Relaxed structures: TaWS2Te2

Sheets with different numbers of (100) layers were taken from layered TaWS2Te2, stacked as in the bulk. Indices refer to the conventional cell of the ordered crystal (Cm). On the hexagonal axes of the simpler crystal in which Ta and W aren't told apart, (100) is of the type {0001}. Each sheet stands free in vacuum, and its atoms and in-plane lattice relaxed.

TaWS2Te2 (Cm), relaxed in rev-vdW-DF2 (Quantum ESPRESSO):
{"group": "Cm", "cell": {"a": 13.017, "b": 3.437, "c": 5.97, "beta": 98.76}, "sites": [["S", "2a", 0.1215, 0.5, 0.8785], ["S", "2a", 0.1245, 0, 0.3712], ["Ta", "2a", 0.0133, 0.5, 0.5008], ["Te", "2a", 0.3604, 0.5, 0.2843], ["Te", "2a", 0.3633, 0, 0.7902], ["W", "2a", 0.0108, 0, 0.0064]]}

TaWS2Te2 (Cm), relaxed in vdW-DF-cx (SIESTA):
{"group": "Cm", "cell": {"a": 12.834, "b": 3.431, "c": 5.96, "beta": 98.92}, "sites": [["S", "2a", 0.3733, 0.5, 0.6279], ["S", "2a", 0.3758, 0, 0.1207], ["Ta", "2a", 0.4861, 0, 0.4978], ["Te", "2a", 0.1401, 0.5, 0.2112], ["Te", "2a", 0.1424, 0, 0.717], ["W", "2a", 0.4884, 0.5, 0.9941]]}

A sheet of TaWS2Te2 (Cm), 1 layer, relaxed in r2SCAN+D3(BJ) (VASP):
6
Lattice="3.4422 0 0 0 5.9745 0 0 0 16.4055" pbc="T T F"
Te 1.721 4.991 6.516
Te 0 1.973 6.568
W 1.721 0.967 8.432
Ta 0 4.013 8.476
S 0 1.958 9.844
S 1.721 4.997 9.882

A sheet of TaWS2Te2 (Cm), 1 layer, relaxed in rev-vdW-DF2 (Quantum ESPRESSO):
6
Lattice="3.4415 0 0 0 5.9748 0 0 0 16.4055" pbc="T T F"
Te 0 1.976 6.549
Te 1.721 4.99 6.505
W 1.721 0.973 8.435
Ta 0 4.007 8.478
S 0 1.957 9.858
S 1.721 4.999 9.894

A sheet of TaWS2Te2 (Cm), 1 layer, relaxed in vdW-DF-cx (SIESTA):
6
Lattice="3.4365 0 0 0 5.9645 0 0 0 16.4055" pbc="T T F"
Te 0 1.972 6.528
Te 1.718 4.983 6.492
W 1.718 0.978 8.442
Ta 0 3.992 8.483
S 0 1.956 9.873
S 1.718 4.988 9.9

A sheet of TaWS2Te2 (Cm), 2 layers, relaxed in r2SCAN+D3(BJ) (VASP):
12
Lattice="3.4381 0 0 0 5.9664 0 0 0 22.8239" pbc="T T F"
Te 0 1.966 6.539
Te 1.719 4.982 6.489
W 1.719 0.964 8.409
Ta 0 3.999 8.44
S 0 1.956 9.817
S 1.719 4.987 9.856
Te 0 0.013 12.956
Te 1.719 2.965 13.013
W 0 1.954 14.879
Ta 1.719 5.01 14.922
S 0 0.016 16.337
S 1.719 2.952 16.289

A sheet of TaWS2Te2 (Cm), 2 layers, relaxed in rev-vdW-DF2 (Quantum ESPRESSO):
12
Lattice="3.4396 0 0 0 5.9711 0 0 0 22.8239" pbc="T T F"
Te 0 1.969 6.532
Te 1.72 4.986 6.488
W 1.72 0.969 8.423
Ta 0 3.998 8.452
S 0 1.957 9.843
S 1.72 4.992 9.88
Te 0 0.011 12.939
Te 1.72 2.971 12.975
W 0 1.972 14.869
Ta 1.72 4.996 14.917
S 0 0.021 16.331
S 1.72 2.948 16.296

A sheet of TaWS2Te2 (Cm), 2 layers, relaxed in vdW-DF-cx (SIESTA):
12
Lattice="3.4338 0 0 0 5.9615 0 0 0 22.8239" pbc="T T F"
Te 1.717 4.981 6.534
Te 0 1.969 6.571
W 1.717 0.975 8.488
Ta 0 3.987 8.515
S 0 1.958 9.914
S 1.717 4.984 9.943
Te 0 0.01 12.871
Te 1.717 2.964 12.899
W 0 1.971 14.817
Ta 1.717 4.98 14.863
S 0 0.017 16.28
S 1.717 2.945 16.251
